Relaxed structures: HfTi3O8

One point defect at a time was put into HfTi3O8: O vacancy (site 1 of 3); O vacancy (site 3 of 3); Ti vacancy (site 2 of 2). The perfect cell has 24 atoms. Its lattice was held, and the atoms relaxed.

A neutral O vacancy (site 3 of 3) in HfTi3O8 (Cmmm), 24-atom cell, relaxed in PBEsol (Quantum ESPRESSO):
{"group": "Imm2", "cell": {"a": 6.552, "b": 12.062, "c": 6.597}, "sites": [["Hf", "4d", 0, 0.2508, 0.0151], ["O", "2a", 0, 0, 0.2969], ["O", "2a", 0, 0, 0.7003], ["O", "2b", 0, 0.5, 0.6539], ["O", "4d", 0, 0.2373, 0.7028], ["O", "4d", 0, 0.248, 0.3187], ["O", "8e", 0.1952, 0.3854, 0.9973], ["O", "8e", 0.2074, 0.1202, 0.999], ["Ti", "2a", 0, 0, 0.9959], ["Ti", "2b", 0, 0.5, 0.9329], ["Ti", "4d", 0, 0.1147, 0.4984], ["Ti", "4d", 0, 0.354, 0.53]]}

A neutral Ti vacancy (site 2 of 2) in HfTi3O8 (Cmmm), 24-atom cell, spin-polarized, relaxed in PBEsol (Quantum ESPRESSO):
{"group": "Immm", "cell": {"a": 6.552, "b": 6.597, "c": 12.062}, "sites": [["Hf", "4i", 0, 0, 0.2599], ["O", "4g", 0, 0.3003, 0], ["O", "4h", 0, 0.313, 0.5], ["O", "8l", 0, 0.3106, 0.2494], ["O", "8m", 0.1996, 0, 0.1189], ["O", "8m", 0.2172, 0, 0.3736], ["Ti", "2a", 0, 0, 0], ["Ti", "4j", 0, 0.5, 0.1247], ["Ti", "4j", 0, 0.5, 0.3853]]}
